Relaxed structures: Al8P3As2Sb3

In Al8P3As2Sb3, one As atom in 4 (site 1 of 2) was replaced by N or Si. All runs used one cell of 32 atoms, in which the atoms and the lattice relaxed.

Al8P3As2Sb3 (Cm), relaxed in r2SCAN:
{"group": "Cm", "cell": {"a": 26.857, "b": 4.09, "c": 7.09, "beta": 95.04}, "sites": [["Al", "2a", 0.1199, 0, 0.3945], ["Al", "2a", 0.1226, 0.5, 0.8505], ["Al", "2a", 0.2569, 0.5, 0.2537], ["Al", "2a", 0.2621, 0, 0.7533], ["Al", "2a", 0.3733, 0, 0.1282], ["Al", "2a", 0.3751, 0.5, 0.6213], ["Al", "2a", 0.4918, 0.5, 0.9968], ["Al", "2a", 0.4993, 0, 0.5008], ["As", "2a", 0.4651, 0, 0.1605], ["As", "2a", 0.4674, 0.5, 0.6509], ["P", "2a", 0.0895, 0.5, 0.5281], ["P", "2a", 0.3459, 0.5, 0.2828], ["P", "2a", 0.3505, 0, 0.783], ["Sb", "2a", 0.0899, 0, 0.0307], ["Sb", "2a", 0.219, 0, 0.4125], ["Sb", "2a", 0.2218, 0.5, 0.9024]]}

Al8P3As2Sb3 (Cm), relaxed in PBEsol:
{"group": "Cm", "cell": {"a": 26.789, "b": 4.082, "c": 7.074, "beta": 95.04}, "sites": [["Al", "2a", 0.1198, 0, 0.3949], ["Al", "2a", 0.1227, 0.5, 0.8499], ["Al", "2a", 0.2567, 0.5, 0.2538], ["Al", "2a", 0.2625, 0, 0.7535], ["Al", "2a", 0.373, 0, 0.1285], ["Al", "2a", 0.375, 0.5, 0.6209], ["Al", "2a", 0.4917, 0.5, 0.9967], ["Al", "2a", 0.4994, 0, 0.5009], ["As", "2a", 0.4651, 0, 0.1609], ["As", "2a", 0.4674, 0.5, 0.6505], ["P", "2a", 0.0895, 0.5, 0.5276], ["P", "2a", 0.3458, 0.5, 0.2827], ["P", "2a", 0.351, 0, 0.7833], ["Sb", "2a", 0.0899, 0, 0.0308], ["Sb", "2a", 0.2188, 0, 0.4132], ["Sb", "2a", 0.2218, 0.5, 0.9019]]}

Al8P3As2Sb3 (Cm), relaxed in r2SCAN+rVV10:
{"group": "Cm", "cell": {"a": 26.792, "b": 4.08, "c": 7.072, "beta": 95.04}, "sites": [["Al", "2a", 0.1198, 0, 0.3946], ["Al", "2a", 0.1227, 0.5, 0.8503], ["Al", "2a", 0.2568, 0.5, 0.2538], ["Al", "2a", 0.2622, 0, 0.7534], ["Al", "2a", 0.3732, 0, 0.1283], ["Al", "2a", 0.3752, 0.5, 0.6211], ["Al", "2a", 0.4918, 0.5, 0.9967], ["Al", "2a", 0.4993, 0, 0.5008], ["As", "2a", 0.4651, 0, 0.1607], ["As", "2a", 0.4674, 0.5, 0.6508], ["P", "2a", 0.0895, 0.5, 0.5279], ["P", "2a", 0.3459, 0.5, 0.2828], ["P", "2a", 0.3507, 0, 0.783], ["Sb", "2a", 0.0899, 0, 0.0307], ["Sb", "2a", 0.2189, 0, 0.4127], ["Sb", "2a", 0.2217, 0.5, 0.9023]]}

Al8P3As2Sb3 (started in Cm), relaxed in HSE06:
32
Lattice="-0.6237 -4.086 7.0554 0.6234 -4.0863 -7.0556 13.4277 2.0436 0.002" pbc="T T T"
Al 7.363 -2.043 -5.265
P 9.735 -2.043 -5.06
Al 3.599 -4.086 -4.272
Sb 6.249 -4.086 -4.143
Al 13.724 -4.086 -3.52
Al 13.724 0 -3.519
P 2.699 -2.043 -3.329
Al 10.307 -2.043 -2.671
As 12.767 -2.043 -2.462
Al 7.192 -4.086 -1.739
Al 7.192 0 -1.739
P 9.547 -4.086 -1.53
P 9.547 0 -1.53
Al 3.388 -6.129 -1.055
Al 3.388 -2.043 -1.055
Sb 6.016 -6.129 -0.688
Sb 6.016 -2.043 -0.688
Al 13.212 -6.129 -0.021
Al 13.212 -2.042 -0.021
Sb 2.395 -4.086 0.216
Sb 2.395 0 0.216
Al 9.941 -4.086 0.906
Al 9.941 0 0.906
As 12.39 -4.086 1.134
As 12.39 0.001 1.135
Al 6.739 -2.043 1.791
P 9.111 -2.043 1.996
Al 2.975 -4.086 2.784
Sb 5.625 -4.086 2.912
P 2.076 -2.043 3.726
Al 9.683 -2.043 4.384
As 12.144 -2.042 4.594

N substituting for As (site 1 of 2) in Al8P3As2Sb3 (Cm), 1 in 4, relaxed in r2SCAN:
32
Lattice="-0.6204 -4.0215 6.9708 0.622 -4.0229 -6.9714 13.2267 2.0085 -0.0113" pbc="T T T"
Al 7.323 -2.051 -5.261
P 9.697 -2.067 -5.033
Al 3.539 -4.018 -4.235
Sb 6.163 -4.027 -4.095
P 2.667 -1.998 -3.304
Al 10.167 -2.005 -2.643
As 12.594 -2.026 -2.424
Al 7.075 -4.07 -1.704
Al 7.134 0.044 -1.656
P 9.409 -4.041 -1.505
P 9.49 0.008 -1.439
Al 3.059 -6.035 -1.106
Al 3.352 -2.007 -1.056
Sb 5.734 -6.042 -0.687
Sb 5.944 -2.011 -0.675
Al 12.862 -1.695 0.146
Al 12.856 1.687 0.145
Sb 2.255 -3.962 0.232
Sb 2.237 -0.06 0.224
Al 9.842 -4.03 0.903
Al 10.191 -0.001 0.931
As 12.251 -4.028 1.083
N 12.156 -0.003 1.098
Al 6.756 -1.966 1.75
P 9.116 -1.965 1.956
Al 2.994 -4.019 2.738
Sb 5.665 -4.017 2.882
Al 12.749 -0.005 3.116
Al 12.861 -4.02 3.469
P 1.925 -2.019 3.556
Al 9.584 -2.026 4.334
As 11.994 -1.997 4.552

N substituting for As (site 1 of 2) in Al8P3As2Sb3 (Cm), 1 in 4, relaxed in PBEsol:
32
Lattice="-0.6204 -4.0037 6.9564 0.6221 -4.0068 -6.958 13.1964 1.9997 -0.0138" pbc="T T T"
Al 7.309 -2.051 -5.253
P 9.676 -2.06 -5.025
Al 3.53 -4.001 -4.227
Sb 6.147 -4.018 -4.068
P 2.657 -1.987 -3.307
Al 10.145 -1.996 -2.64
As 12.575 -2.028 -2.416
Al 7.075 -4.074 -1.686
Al 7.132 0.066 -1.645
P 9.406 -4.027 -1.498
P 9.483 0.01 -1.431
Al 3.008 -6.012 -1.123
Al 3.349 -2.001 -1.067
Sb 5.677 -6.02 -0.675
Sb 5.935 -2.001 -0.687
Al 12.817 -1.679 0.147
Al 12.812 1.67 0.146
Sb 2.241 -3.941 0.23
Sb 2.224 -0.069 0.223
Al 9.827 -4.012 0.904
Al 10.166 0 0.93
As 12.241 -4.011 1.069
N 12.124 -0.002 1.098
Al 6.749 -1.95 1.734
P 9.102 -1.954 1.95
Al 2.996 -4.002 2.73
Sb 5.663 -3.995 2.881
Al 12.709 -0.004 3.085
Al 12.827 -4.003 3.459
P 1.907 -2.012 3.527
Al 9.574 -2.018 4.322
As 11.984 -1.976 4.548

Si substituting for As (site 1 of 2) in Al8P3As2Sb3 (Cm), 1 in 4, relaxed in r2SCAN:
32
Lattice="-0.6428 -4.0432 7.0858 0.6429 -4.0431 -7.0858 13.5339 2.0216 -0.0255" pbc="T T T"
Al 7.484 -2.011 -5.286
P 9.827 -2.016 -5.09
Al 3.605 -4.048 -4.296
Sb 6.282 -4.042 -4.166
P 2.697 -2.024 -3.344
Al 10.434 -2.012 -2.707
As 12.884 -2.033 -2.494
Al 7.314 -4.04 -1.774
Al 7.307 -0.004 -1.783
P 9.65 -4.042 -1.55
P 9.633 -0.001 -1.555
Al 3.436 -6.064 -1.085
Al 3.399 -2.023 -1.079
Sb 6.062 -6.065 -0.692
Sb 6.039 -2.022 -0.698
Al 13.266 -1.972 -0.052
Sb 2.372 -4.057 0.217
Sb 2.377 0.014 0.219
Al 10.053 -4.043 0.902
Al 10.092 0 0.903
As 12.501 -4.043 1.103
Si 12.491 0 1.131
Al 6.833 -2.032 1.792
P 9.178 -2.027 1.993
Al 2.946 -4.038 2.789
Sb 5.612 -4.043 2.921
Al 13.155 -4.044 3.515
Al 13.168 0.001 3.465
P 2.07 -2.019 3.757
Al 9.788 -2.031 4.378
As 12.241 -2.01 4.592
Al 12.625 -2.071 7.034

Si substituting for As (site 1 of 2) in Al8P3As2Sb3 (Cm), 1 in 4, relaxed in PBEsol:
32
Lattice="-0.6426 -4.0294 7.0713 0.6426 -4.0293 -7.0713 13.5061 2.0148 -0.0276" pbc="T T T"
Al 7.466 -2.002 -5.275
P 9.808 -2.01 -5.081
Al 3.596 -4.033 -4.288
Sb 6.263 -4.028 -4.153
P 2.688 -2.018 -3.339
Al 10.413 -2.005 -2.707
As 12.861 -2.028 -2.494
Al 7.313 -4.024 -1.771
Al 7.306 -0.006 -1.781
P 9.647 -4.028 -1.545
P 9.631 -0.002 -1.547
Al 3.435 -6.043 -1.085
Al 3.39 -2.015 -1.079
Sb 6.052 -6.045 -0.694
Sb 6.023 -2.014 -0.699
Al 13.23 -1.962 -0.057
Sb 2.361 -4.045 0.216
Sb 2.366 0.016 0.217
Al 10.03 -4.029 0.901
Al 10.067 -0.001 0.903
As 12.478 -4.029 1.098
Si 12.464 0 1.131
Al 6.814 -2.027 1.788
P 9.158 -2.019 1.987
Al 2.933 -4.025 2.784
Sb 5.589 -4.031 2.922
Al 13.129 -4.031 3.504
Al 13.148 0.001 3.455
P 2.062 -2.011 3.749
Al 9.766 -2.024 4.363
As 12.218 -2.001 4.577
Al 12.589 -2.067 7.015

Si substituting for As (site 1 of 2) in Al8P3As2Sb3 (Cm), 1 in 4, relaxed in r2SCAN+rVV10:
32
Lattice="-0.642 -4.0316 7.0695 0.642 -4.0315 -7.0695 13.5042 2.0157 -0.0266" pbc="T T T"
Al 7.466 -2.004 -5.272
P 9.805 -2.01 -5.079
Al 3.597 -4.036 -4.286
Sb 6.265 -4.031 -4.156
P 2.69 -2.018 -3.337
Al 10.413 -2.007 -2.703
As 12.858 -2.027 -2.49
Al 7.302 -4.029 -1.771
Al 7.294 -0.004 -1.78
P 9.616 -0.002 -1.551
P 9.634 -4.03 -1.546
Al 3.431 -6.046 -1.083
Al 3.391 -2.017 -1.078
Sb 6.048 -6.048 -0.689
Sb 6.024 -2.017 -0.699
Al 13.235 -1.966 -0.054
Sb 2.366 -4.046 0.217
Sb 2.371 0.015 0.219
Al 10.031 -4.031 0.9
Al 10.069 0 0.901
As 12.475 -4.032 1.099
Si 12.464 0 1.129
Al 6.816 -2.026 1.786
P 9.158 -2.021 1.987
Al 2.937 -4.027 2.783
Sb 5.595 -4.03 2.915
Al 13.127 -4.033 3.505
Al 13.141 0.001 3.457
P 2.064 -2.013 3.748
Al 9.767 -2.025 4.366
As 12.215 -2.004 4.579
Al 12.595 -2.065 7.015

Si substituting for As (site 1 of 2) in Al8P3As2Sb3 (Cm), 1 in 4, relaxed in HSE06:
32
Lattice="-0.63 -4.0498 7.0398 0.6277 -4.0632 -7.0476 13.5371 2.0322 0.0036" pbc="T T T"
Al 7.481 -2.018 -5.234
P 9.821 -2.025 -5.046
Al 3.589 -4.063 -4.273
Sb 6.268 -4.062 -4.138
P 2.691 -2.033 -3.325
Al 10.434 -2.018 -2.672
As 12.884 -2.04 -2.455
Al 7.317 -4.051 -1.742
Al 7.312 -0.001 -1.748
P 9.65 -4.055 -1.528
P 9.634 -0.001 -1.528
Al 3.421 -6.084 -1.07
Al 3.382 -2.029 -1.061
Sb 6.053 -6.086 -0.689
Sb 6.029 -2.029 -0.695
Al 13.267 -1.974 -0.016
Al 13.27 1.983 -0.012
Sb 2.372 -4.071 0.207
Sb 2.378 0.014 0.212
Al 10.06 -4.052 0.915
Al 10.101 0.004 0.92
As 12.507 -4.052 1.114
Si 12.496 0.004 1.146
Al 6.845 -2.033 1.798
P 9.186 -2.03 1.994
Al 2.943 -4.047 2.77
Sb 5.612 -4.053 2.907
Al 13.165 -4.05 3.52
Al 13.182 0.01 3.471
P 2.079 -2.021 3.734
Al 9.802 -2.03 4.371
As 12.255 -2.008 4.588
